Relaxed structures: Y2Si2O7

In Y2Si2O7, one Si atom in 6 was replaced by Li, Ag or Te. All runs used one cell of 33 atoms, in which the atoms and the lattice relaxed.

Y2Si2O7 (C2/m), relaxed in r2SCAN0:
{"group": "C2/m", "cell": {"a": 6.851, "b": 8.958, "c": 4.71, "beta": 101.77}, "sites": [["O", "2c", 0, 0, 0.5], ["O", "4i", 0.1206, 0.5, 0.2861], ["O", "8j", 0.2355, 0.1486, 0.2225], ["Si", "4i", 0.2177, 0, 0.4127], ["Y", "4g", 0, 0.3067, 0]]}

Li substituting for Si in Y2Si2O7 (C2/m), 1 in 6, spin-polarized, relaxed in r2SCAN:
33
Lattice="-5.9092 0 -4.7199 -4.4207 -4.5031 4.7568 -4.4207 4.5031 4.7568" pbc="T T T"
Li -4.734 0 -2.747
O -6.461 0 -2.179
Si -8.074 0 -1.843
O -3.887 0 -1.143
O -8.353 -1.345 -0.997
O -8.353 1.345 -0.997
Y -6.907 -2.779 0.002
Y -6.907 2.779 0.002
O -8.916 -3.17 0.829
O -8.916 3.17 0.829
O -5.465 -1.327 1.043
O -5.465 1.327 1.043
O -9.777 0 1.385
O -2.802 0 1.395
Si -5.788 0 1.955
O -7.37 0 2.345
Si -8.953 0 2.787
O -11.8 0 3.397
O -4.963 0 3.353
O -5.879 -3.164 3.696
O -9.233 -1.333 3.695
O -9.233 1.333 3.695
O -5.879 3.164 3.696
Y -7.863 -2.693 4.836
Y -4.443 -1.754 4.763
Y -4.443 1.754 4.763
Y -7.863 2.693 4.836
O -6.459 -1.33 5.86
O -6.459 1.33 5.86
O -10.756 0 6.156
Si -6.766 0 6.759
O -8.355 0 7.176
Si -9.953 0 7.568

Li substituting for Si in Y2Si2O7 (C2/m), 1 in 6, spin-polarized, relaxed in PBEsol:
33
Lattice="-5.8984 0 -4.7321 -4.3969 -4.4616 4.7495 -4.3969 4.4616 4.7495" pbc="T T T"
Li -4.685 0 -2.712
O -6.373 0 -2.108
Si -7.985 0 -1.857
O -3.795 0 -1.155
O -8.321 -1.348 -0.996
O -8.321 1.348 -0.996
Y -6.867 -2.731 -0.023
Y -6.867 2.731 -0.023
O -8.906 -3.229 0.713
O -8.906 3.229 0.713
O -5.45 -1.34 1.069
O -5.45 1.34 1.069
O -9.765 0 1.368
O -2.814 0 1.417
Si -5.765 0 1.97
O -7.357 0 2.351
Si -8.943 0 2.781
O -11.761 0 3.374
O -4.947 0 3.382
O -5.849 -3.115 3.682
O -9.227 -1.344 3.684
O -9.227 1.344 3.684
O -5.849 3.115 3.682
Y -4.43 -1.746 4.746
Y -4.43 1.746 4.746
Y -7.84 -2.708 4.827
Y -7.84 2.708 4.827
O -6.416 -1.34 5.836
O -6.416 1.34 5.836
O -10.732 0 6.115
Si -6.733 0 6.723
O -8.328 0 7.123
Si -9.93 0 7.54

Li substituting for Si in Y2Si2O7 (C2/m), 1 in 6, spin-polarized, relaxed in r2SCAN+D3(BJ):
33
Lattice="-5.9062 0 -4.716 -4.4082 -4.481 4.7401 -4.4082 4.481 4.7401" pbc="T T T"
Li -4.729 0 -2.734
O -6.45 0 -2.171
Si -8.065 0 -1.853
O -3.878 0 -1.145
O -8.346 -1.344 -1.009
O -8.346 1.344 -1.009
Y -6.897 -2.761 -0.006
Y -6.897 2.761 -0.006
O -8.904 -3.169 0.813
O -8.904 3.169 0.813
O -5.452 -1.325 1.038
O -5.452 1.325 1.038
O -9.759 0 1.364
O -2.793 0 1.383
Si -5.774 0 1.949
O -7.357 0 2.333
Si -8.941 0 2.766
O -4.951 0 3.346
O -11.772 0 3.376
O -5.871 -3.143 3.674
O -9.221 -1.333 3.67
O -9.221 1.333 3.67
O -5.871 3.143 3.674
Y -4.431 -1.754 4.748
Y -4.431 1.754 4.748
Y -7.846 -2.674 4.815
Y -7.846 2.674 4.815
O -6.437 -1.328 5.842
O -6.437 1.328 5.842
O -10.729 0 6.122
Si -6.743 0 6.738
O -8.332 0 7.15
Si -9.931 0 7.533

Li substituting for Si in Y2Si2O7 (C2/m), 1 in 6, spin-polarized, relaxed in HSE06:
33
Lattice="-5.8828 0 -4.7224 -4.4152 -4.5028 4.7773 -4.4152 4.5028 4.7773" pbc="T T T"
Li -4.714 0 -2.765
O -6.463 0 -2.211
Si -8.083 0 -1.832
O -3.905 0 -1.136
O -8.317 -1.344 -0.979
O -8.317 1.344 -0.979
Y -6.885 -2.792 0.02
Y -6.885 2.792 0.02
O -8.895 -3.188 0.824
O -8.895 3.188 0.824
O -5.459 -1.326 1.05
O -5.459 1.326 1.05
O -9.74 0 1.412
O -2.819 0 1.406
Si -5.769 0 1.966
O -7.343 0 2.383
Si -8.925 0 2.821
O -11.756 0 3.418
O -4.933 0 3.361
O -5.863 -3.167 3.725
O -9.203 -1.333 3.73
O -9.203 1.333 3.73
O -5.863 3.167 3.725
Y -4.432 -1.749 4.781
Y -4.432 1.749 4.781
Y -7.844 -2.697 4.872
Y -7.844 2.697 4.872
O -6.448 -1.327 5.882
O -6.448 1.327 5.882
O -10.732 0 6.204
Si -6.75 0 6.785
O -8.335 0 7.212
Si -9.929 0 7.616

Li substituting for Si in Y2Si2O7 (C2/m), 1 in 6, spin-polarized, relaxed in r2SCAN0:
33
Lattice="-5.8825 0 -4.7107 -4.399 -4.4749 4.7454 -4.399 4.4749 4.7454" pbc="T T T"
Li -4.711 0 -2.746
O -6.448 0 -2.189
Si -8.08 0 -1.847
O -3.907 0 -1.138
O -8.31 -1.337 -0.998
O -8.31 1.337 -0.998
Y -6.873 -2.772 0.008
Y -6.873 2.772 0.008
O -8.886 -3.2 0.789
O -8.886 3.2 0.789
O -5.448 -1.318 1.043
O -5.448 1.318 1.043
O -9.712 0 1.381
O -2.808 0 1.388
Si -5.758 0 1.954
O -7.327 0 2.364
Si -8.907 0 2.784
O -4.925 0 3.34
O -11.724 0 3.376
O -5.852 -3.147 3.688
O -9.188 -1.326 3.687
O -9.188 1.326 3.687
O -5.852 3.147 3.688
Y -4.417 -1.749 4.75
Y -4.417 1.749 4.75
Y -7.822 -2.673 4.838
Y -7.822 2.673 4.838
O -6.42 -1.32 5.848
O -6.42 1.32 5.848
O -10.691 0 6.149
Si -6.722 0 6.746
O -8.304 0 7.161
Si -9.895 0 7.554

Ag substituting for Si in Y2Si2O7 (C2/m), 1 in 6, spin-polarized, relaxed in r2SCAN:
33
Lattice="-5.9706 -0.0543 -4.5566 -4.5995 -4.6602 4.7041 -4.4591 4.4429 4.632" pbc="T T T"
Ag -5.124 -0.074 -2.857
O -6.593 -1.367 -2.313
Si -7.914 -0.399 -1.883
O -7.373 1.002 -1.323
O -4.293 0.153 -1.073
O -8.571 -1.402 -0.794
Y -6.826 2.726 -0.096
Y -7.017 -2.824 0.102
O -9.028 2.934 0.493
O -9.002 -3.107 1.122
O -5.63 -1.329 1.172
O -5.503 1.382 1.169
O -2.909 -0.09 1.398
O -9.972 -0.104 1.486
Si -5.918 0.048 2.015
O -7.518 0.073 2.36
Si -9.07 -0.099 2.841
O -12.101 -0.1 3.422
O -5.136 0.052 3.446
O -9.321 -1.441 3.733
O -6.075 3.111 3.675
O -5.988 -3.335 3.782
O -9.433 1.196 3.757
Y -4.603 -1.749 4.679
Y -8.141 2.73 4.661
Y -8.028 -2.895 4.885
Y -4.856 1.711 4.955
O -6.629 -1.409 5.754
O -6.927 1.222 5.775
O -11.03 -0.182 6.09
Si -7.079 -0.133 6.669
O -8.629 -0.368 7.127
Si -10.227 -0.241 7.499

Ag substituting for Si in Y2Si2O7 (C2/m), 1 in 6, spin-polarized, relaxed in PBEsol:
33
Lattice="-5.9388 -0.0651 -4.5677 -4.5836 -4.6353 4.7155 -4.4323 4.415 4.65" pbc="T T T"
Ag -4.983 -0.137 -2.845
O -6.524 -1.377 -2.308
Si -7.867 -0.418 -1.885
O -7.401 0.987 -1.258
O -4.305 0.182 -1.046
O -8.538 -1.46 -0.822
Y -6.794 2.692 -0.099
Y -6.976 -2.811 0.101
O -9.009 2.939 0.42
O -8.944 -3.095 1.139
O -5.597 -1.338 1.176
O -5.466 1.389 1.188
O -2.886 -0.088 1.391
O -9.935 -0.111 1.484
Si -5.877 0.042 2.029
O -7.483 0.067 2.368
Si -9.037 -0.11 2.851
O -12.027 -0.105 3.442
O -5.094 0.04 3.468
O -9.293 -1.459 3.744
O -6.065 3.082 3.685
O -5.98 -3.3 3.785
O -9.385 1.186 3.784
Y -4.577 -1.758 4.7
Y -8.105 2.726 4.681
Y -7.992 -2.878 4.912
Y -4.837 1.704 4.957
O -6.58 -1.412 5.774
O -6.886 1.231 5.785
O -10.999 -0.197 6.099
Si -7.036 -0.128 6.687
O -8.591 -0.369 7.139
Si -10.193 -0.24 7.517

Ag substituting for Si in Y2Si2O7 (C2/m), 1 in 6, spin-polarized, relaxed in r2SCAN+D3(BJ):
33
Lattice="-5.9609 -0.057 -4.5452 -4.5898 -4.6512 4.6865 -4.4442 4.4275 4.6132" pbc="T T T"
Ag -5.116 -0.076 -2.849
O -6.58 -1.373 -2.306
Si -7.9 -0.403 -1.882
O -7.354 0.996 -1.33
O -4.283 0.152 -1.071
O -8.556 -1.401 -0.792
Y -6.809 2.715 -0.102
Y -7.004 -2.815 0.101
O -9.008 2.924 0.477
O -8.984 -3.098 1.124
O -5.616 -1.331 1.167
O -5.487 1.38 1.164
O -2.905 -0.093 1.39
O -9.953 -0.112 1.473
Si -5.902 0.047 2.005
O -7.501 0.075 2.345
Si -9.051 -0.105 2.824
O -12.073 -0.103 3.406
O -5.121 0.047 3.434
O -9.299 -1.446 3.715
O -9.415 1.187 3.74
O -6.061 3.092 3.655
O -5.976 -3.331 3.767
Y -8.12 2.715 4.635
Y -4.593 -1.754 4.661
Y -8.01 -2.89 4.867
Y -4.839 1.703 4.934
O -6.606 -1.413 5.733
O -6.91 1.216 5.751
O -11.006 -0.189 6.061
Si -7.059 -0.138 6.643
O -8.607 -0.382 7.096
Si -10.203 -0.251 7.466

Ag substituting for Si in Y2Si2O7 (C2/m), 1 in 6, spin-polarized, relaxed in r2SCAN0:
33
Lattice="-5.9995 -0.0284 -4.5991 -4.5304 -4.6462 4.6546 -4.3995 4.3974 4.544" pbc="T T T"
Ag -5.428 -0.029 -3.046
O -6.665 -1.434 -2.433
Si -7.861 -0.372 -1.979
O -6.943 0.958 -1.731
O -4.051 0.077 -1.152
O -8.471 -1.137 -0.722
Y -6.827 2.73 -0.174
Y -7.059 -2.797 0.091
O -8.949 2.891 0.442
O -9.087 -3.131 0.883
O -5.502 1.342 1.038
O -5.616 -1.313 1.102
O -9.958 -0.086 1.418
O -2.917 -0.061 1.45
Si -5.907 0.052 1.941
O -7.498 0.097 2.266
Si -9.042 -0.089 2.751
O -12.028 -0.107 3.303
O -5.127 0.057 3.357
O -9.238 -1.438 3.633
O -6.025 3.086 3.614
O -5.962 -3.304 3.701
O -9.396 1.181 3.686
Y -4.541 -1.728 4.622
Y -8.052 2.632 4.622
Y -7.954 -2.862 4.83
Y -4.748 1.684 4.868
O -6.537 -1.44 5.711
O -6.842 1.173 5.718
O -10.92 -0.215 5.969
Si -6.977 -0.167 6.609
O -8.53 -0.408 7.032
Si -10.125 -0.267 7.374

Te substituting for Si in Y2Si2O7 (C2/m), 1 in 6, relaxed in r2SCAN:
33
Lattice="-5.903 -0.0779 -4.5674 -4.6083 -4.6664 4.7698 -4.4147 4.3776 4.6773" pbc="T T T"
Te -5.177 0.224 -2.706
Si -8.108 -0.37 -1.68
O -6.559 -0.996 -1.648
O -4.002 0.015 -1.265
O -8.755 -1.669 -0.983
O -8.258 1.041 -0.846
Y -6.911 -2.768 -0.033
Y -6.876 2.717 0.029
Y -10.382 1.506 0.167
O -8.969 3.084 1.012
O -8.784 -3.09 1.132
O -5.417 -1.468 1.13
O -5.551 1.211 1.074
O -2.762 -0.077 1.375
O -9.919 -0.222 1.486
Si -5.869 -0.136 1.954
O -7.463 -0.315 2.277
Si -9.009 -0.287 2.831
O -5.125 -0.049 3.395
O -11.95 -0.222 3.478
O -5.796 3.059 3.642
O -9.372 -1.611 3.736
O -9.205 1.055 3.733
O -6.059 -3.328 3.773
Y -4.651 -1.848 4.703
Y -7.889 2.576 4.699
Y -8.026 -2.972 4.923
O -6.663 -1.492 5.831
O -6.575 1.16 5.756
O -10.856 -0.264 6.094
Si -6.935 -0.131 6.69
O -8.496 -0.149 7.185
Si -10.103 -0.253 7.526

Te substituting for Si in Y2Si2O7 (C2/m), 1 in 6, relaxed in PBEsol:
33
Lattice="-5.8717 -0.074 -4.5646 -4.5879 -4.6489 4.7757 -4.4019 4.3696 4.6847" pbc="T T T"
Te -5.149 0.225 -2.7
Si -8.077 -0.36 -1.669
O -6.52 -0.986 -1.613
O -3.954 0.017 -1.259
O -8.716 -1.681 -0.985
O -8.228 1.058 -0.83
Y -6.882 -2.753 -0.03
Y -6.848 2.717 0.038
Y -10.335 1.511 0.17
O -8.925 3.07 1.014
O -8.749 -3.048 1.139
O -5.387 -1.47 1.127
O -5.518 1.223 1.071
O -2.754 -0.07 1.371
O -9.89 -0.21 1.487
Si -5.835 -0.13 1.955
O -7.432 -0.312 2.288
Si -8.984 -0.281 2.844
O -5.081 -0.046 3.4
O -11.881 -0.211 3.495
O -9.348 -1.616 3.749
O -5.786 3.042 3.655
O -6.033 -3.308 3.793
O -9.174 1.064 3.755
Y -4.634 -1.834 4.708
Y -7.859 2.576 4.709
Y -7.992 -2.958 4.93
O -6.63 -1.491 5.832
O -6.539 1.174 5.754
O -10.83 -0.249 6.101
Si -6.899 -0.123 6.695
O -8.463 -0.145 7.194
Si -10.075 -0.244 7.542

Te substituting for Si in Y2Si2O7 (C2/m), 1 in 6, relaxed in r2SCAN+D3(BJ):
33
Lattice="-5.8931 -0.0805 -4.5577 -4.5996 -4.658 4.7556 -4.3969 4.354 4.657" pbc="T T T"
Te -5.172 0.231 -2.695
Si -8.091 -0.381 -1.682
O -6.541 -1.002 -1.645
O -3.994 0.016 -1.262
O -8.737 -1.682 -0.992
O -8.242 1.029 -0.849
Y -6.895 -2.763 -0.029
Y -6.862 2.696 0.018
Y -10.356 1.496 0.165
O -8.946 3.072 0.999
O -8.766 -3.08 1.132
O -5.393 -1.476 1.127
O -5.539 1.2 1.068
O -2.75 -0.082 1.364
O -9.899 -0.236 1.471
Si -5.852 -0.146 1.946
O -7.446 -0.341 2.258
Si -8.989 -0.306 2.813
O -5.113 -0.055 3.385
O -11.918 -0.231 3.463
O -5.778 3.037 3.618
O -9.358 -1.627 3.717
O -9.178 1.035 3.713
O -6.058 -3.319 3.757
Y -4.641 -1.854 4.683
Y -7.862 2.553 4.668
Y -8.011 -2.969 4.914
O -6.551 1.151 5.734
O -6.643 -1.499 5.815
O -10.827 -0.278 6.062
Si -6.913 -0.136 6.669
O -8.472 -0.154 7.162
Si -10.079 -0.265 7.494

Te substituting for Si in Y2Si2O7 (C2/m), 1 in 6, relaxed in HSE06:
33
Lattice="-5.8858 -0.0751 -4.5669 -4.5964 -4.652 4.774 -4.4175 4.3912 4.6942" pbc="T T T"
Te -5.159 0.214 -2.709
Si -8.087 -0.349 -1.669
O -6.544 -0.978 -1.638
O -3.994 0.018 -1.267
O -8.731 -1.644 -0.965
O -8.238 1.063 -0.84
Y -6.899 -2.76 -0.041
Y -6.862 2.733 0.047
Y -10.364 1.515 0.167
O -8.965 3.094 1.031
O -8.767 -3.092 1.124
O -5.422 -1.45 1.128
O -5.536 1.226 1.081
O -2.762 -0.067 1.385
O -9.897 -0.197 1.5
Si -5.859 -0.118 1.959
O -7.449 -0.277 2.3
Si -8.994 -0.257 2.85
O -5.11 -0.041 3.398
O -11.928 -0.206 3.489
O -5.797 3.071 3.666
O -6.026 -3.319 3.784
O -9.35 -1.586 3.751
O -9.195 1.081 3.754
Y -4.637 -1.827 4.719
Y -7.887 2.6 4.731
Y -8.003 -2.958 4.92
O -6.653 -1.478 5.835
O -6.576 1.173 5.767
O -10.845 -0.241 6.12
Si -6.927 -0.121 6.699
O -8.485 -0.147 7.195
Si -10.088 -0.231 7.55

Te substituting for Si in Y2Si2O7 (C2/m), 1 in 6, relaxed in r2SCAN0:
33
Lattice="-5.8763 -0.0795 -4.5468 -4.585 -4.647 4.7433 -4.3902 4.3584 4.6524" pbc="T T T"
Te -5.156 0.225 -2.694
O -6.523 -0.993 -1.654
Si -8.064 -0.372 -1.676
O -3.998 0.019 -1.265
O -8.706 -1.658 -0.975
O -8.213 1.032 -0.847
Y -6.877 -2.761 -0.036
Y -6.845 2.703 0.026
Y -10.332 1.497 0.164
O -8.937 3.084 1.007
O -8.742 -3.097 1.12
O -5.394 -1.458 1.121
O -5.524 1.203 1.069
O -2.749 -0.08 1.369
O -9.865 -0.224 1.475
Si -5.839 -0.135 1.944
O -7.424 -0.31 2.271
Si -8.964 -0.288 2.815
O -5.097 -0.052 3.375
O -11.892 -0.226 3.452
O -5.766 3.048 3.62
O -6.026 -3.317 3.749
O -9.326 -1.606 3.712
O -9.16 1.046 3.71
Y -4.623 -1.843 4.681
Y -7.849 2.567 4.67
Y -7.984 -2.961 4.894
O -6.542 1.153 5.724
O -6.629 -1.484 5.797
O -10.799 -0.267 6.06
Si -6.899 -0.131 6.652
O -8.451 -0.154 7.143
Si -10.05 -0.253 7.483
